Relaxed structures: Ba2MnFeO6

The amount of F in Ba2MnFeO6 was varied, by putting it in place of one O atom (next to 2 Mn) in cells of 40, 20 and 10 atoms. In each cell the atoms and the lattice relaxed.

Ba2MnFeO6 (P4/mmm), spin-polarized, relaxed in PBEsol:
{"group": "P4/mmm", "cell": {"a": 3.887, "c": 7.773}, "sites": [["Ba", "2g", 0, 0, 0.2498], ["Fe", "1d", 0.5, 0.5, 0.5], ["Mn", "1c", 0.5, 0.5, 0], ["O", "2e", 0, 0.5, 0.5], ["O", "2f", 0, 0.5, 0], ["O", "2h", 0.5, 0.5, 0.2517]]}

F substituting for O (next to 2 Mn) in Ba2MnFeO6 (P4/mmm), 4.17% F, spin-polarized, relaxed in PBEsol:
{"group": "Immm", "cell": {"a": 7.757, "b": 7.855, "c": 15.582}, "sites": [["Ba", "8m", 0.2473, 0.5, 0.1262], ["Ba", "8m", 0.2475, 0, 0.1255], ["F", "2b", 0, 0.5, 0.5], ["Fe", "8l", 0, 0.25, 0.2502], ["Mn", "4g", 0, 0.251, 0], ["Mn", "4h", 0, 0.2346, 0.5], ["O", "2a", 0, 0, 0], ["O", "2c", 0, 0, 0.5], ["O", "2d", 0, 0.5, 0], ["O", "4i", 0, 0, 0.2505], ["O", "4j", 0, 0.5, 0.2511], ["O", "8k", 0.25, 0.25, 0.25], ["O", "8l", 0, 0.2504, 0.1259], ["O", "8l", 0, 0.2513, 0.3761], ["O", "8n", 0.2478, 0.2527, 0.5]]}

F substituting for O (next to 2 Mn) in Ba2MnFeO6 (P4/mmm), 8.33% F, spin-polarized, relaxed in PBEsol:
{"group": "Fmmm", "cell": {"a": 7.754, "b": 7.943, "c": 15.563}, "sites": [["Ba", "16n", 0.2496, 0, 0.1272], ["F", "4a", 0, 0, 0], ["Fe", "8c", 0, 0.25, 0.25], ["Mn", "8h", 0, 0.2351, 0.5], ["O", "4b", 0, 0, 0.5], ["O", "8e", 0.25, 0.25, 0], ["O", "8f", 0.25, 0.25, 0.25], ["O", "8i", 0, 0, 0.2506], ["O", "16m", 0, 0.2482, 0.1242]]}

F substituting for O (next to 2 Mn) in Ba2MnFeO6 (P4/mmm), 16.7% F, spin-polarized, relaxed in PBEsol:
10
Lattice="4.0312 0 0 0 3.8732 0 0 0 7.8202" pbc="T T T"
O 2.016 0 0
F 0 1.937 0
Mn 2.016 1.937 0
O 2.016 1.937 1.928
Ba 0 0 2.024
O 2.016 0 3.91
O 0 1.937 3.91
Fe 2.016 1.937 3.91
Ba 0 0 5.796
O 2.016 1.937 5.893
